Trigonal Au3InBi from first principles

The starting structure is that of Au3In2 (P-3m1), with 1/2 of the In replaced by Bi in one ordered arrangement.

The geometry is from r2SCAN (VASP, 450 eV cutoff) under symmetry constraints. Values from PBEsol (VASP), the machine-learned potential PET-OMat-S and OFR2 (VASP) follow a separate relaxation.

Computing times, on virtual CPUs of a shared Intel Xeon server
Method | k-points | One run
r2SCAN (VASP) | 10×10×7 | not given
r2SCAN (GPAW) | 10×10×7 | 2.9 min on 8 CPUs
PBEsol (VASP) | 10×10×7 | not given
LAK (VASP) | 10×10×7 | not given
OFR2 (VASP) | 10×10×7 | not given
HSE06 (VASP) | 8×8×6 | not given
HSEsol (VASP) | 8×8×6 | not given
PET-OMat-S | n/a | under 1 s on 1 CPU
One run is the wall time to compute the 5-atom cell from scratch, at fixed geometry with those k-points, plus any analysis of its bands, orbitals and charges, which differs between methods. HSE06 (VASP) takes its exact exchange from every second k-point along each axis. HSEsol (VASP) takes its exact exchange from every second k-point along each axis.

A machine-learned potential finds that this structure, once disturbed, distorts and gains at least 17 meV per atom. OFR2 is an orbital-free form of r2SCAN, made for metals, which takes the density's Laplacian in place of the kinetic energy density. The density of states is a broadened average over interpolated bands, and can be 20% or more from the value at the Fermi level itself. The k-mesh alone can make changes of about 3% in the density of states, so its trend here is hardly resolved.

data_Au3InBi
_symmetry_space_group_name_H-M 'P3m1'
_symmetry_Int_Tables_number 156
_cell_length_a 4.652
_cell_length_b 4.652
_cell_length_c 6.185
_cell_angle_alpha 90
_cell_angle_beta 90
_cell_angle_gamma 120
loop_
_atom_site_label
_atom_site_fract_x
_atom_site_fract_y
_atom_site_fract_z
In1 0 0 0.7035
Au1 0.3333 0.6667 0.8044
Au2 0 0 0.19
Au3 0.6667 0.3333 0.9776
Bi1 0.3333 0.6667 0.3245

Method | Formation energy (eV/atom) | Volume per atom (Å³) | Density of states at E_F (states/eV per atom)
r2SCAN | −0.056 | 23.19 | 0.32
PBEsol | −0.053 | 22.40 | 0.35
PET-OMat-S | −0.060 | 23.85 | n/a
OFR2 | −0.060 | 22.58 | 0.34

It has no band gap in r2SCAN. It has none in HSE06 or HSEsol either.

At 0 K, PET-OMat-S finds almost no stiffness against one strain.